Orthorhombic Fe5Ir from first principles

The starting structure is a calculated one from the Alexandria database (agm003197268).

How was it computed?
We optimised the atoms and lattice with plane-wave PBEsol in our DFT code, keeping the symmetry. We then ran the hybrid HSE06 (our DFT code) and r2SCAN (GPAW) on the result. For comparison we relaxed it with the machine-learned potential SevenNet-0.

Computing times, on virtual CPUs of a shared AMD EPYC server
Method | k-points | One run
PBEsol (our DFT code) | 15×10×15 | 96 s on 6 CPUs
r2SCAN (GPAW) | 15×10×15 | not given
HSE06 (our DFT code) | 12×8×12 | 2 min on 16 CPUs
HSEsol (our DFT code) | 12×8×12 | 2 min on 16 CPUs
SevenNet-0 | n/a | under 1 s on 1 CPU
PBEsol+DMFT (w2dynamics) | 14×10×14 | not given
One run is the wall time to compute the 6-atom cell from scratch, at fixed geometry with those k-points, plus any analysis of its bands, orbitals and charges, which differs between methods. DMFT's k-points and times are for primitive cells, which can have fewer atoms, and one run covers its bands and all the iterations of its loop.

HSE06 tends to make a metal's bands too wide and its moments too large, so a GGA is often nearer to measurement. The density of states is a broadened average over interpolated bands, and can be 20% or more from the value at the Fermi level itself. Bulk Fe5Ir was computed with parallel spins. At its relaxed geometry under PBEsol, the lower of two antiparallel starts ends within 15 meV per magnetic atom, so the true order is left open. The k-mesh alone can make changes of about 3% in the density of states, so its trend here is hardly resolved.

Where are the atoms?
Orthorhombic, Amm2 (No. 38), with a = 3.960 Å, b = 2.515 Å, c = 12.978 Å
Fe 2a (0, 0, 0.9992), 2a (0, 0, 0.6761), 2a (0, 0, 0.3378), 2b (1/2, 0, 0.7851), 2b (1/2, 0, 0.4433)
Ir 2b (1/2, 0, 0.1146)

What is known of its stability?
At 0 K, SevenNet-0 finds it unstable, with imaginary vibration in a supercell of 48 atoms (down to 73i cm⁻¹).

What does the calculation predict?
Property | Method and value
Formation energy (eV/atom) | SevenNet-0 gives −0.063
Spin moment per atom (μB) | HSE06 gives 2.48, r2SCAN gives 2.23
Volume per atom (Å³) | SevenNet-0 gives 12.05
Bulk modulus (GPa) | SevenNet-0 gives 161
Density of states at E_F (states/eV per atom) | HSE06 gives 0.46, r2SCAN gives 1.13

OptB86b-vdW in the program VASP disagrees on the spin moment per atom, giving 0.00 μB. Dynamical mean-field theory (PBEsol+DMFT in w2dynamics; U = 6.6 eV and J = 0.82 eV on Fe d) describes the paramagnet at 600 K. Such results depend on U and J. The paramagnet is a Fermi liquid. It has a mass enhancement of 1.6 and no large unscreened d moment.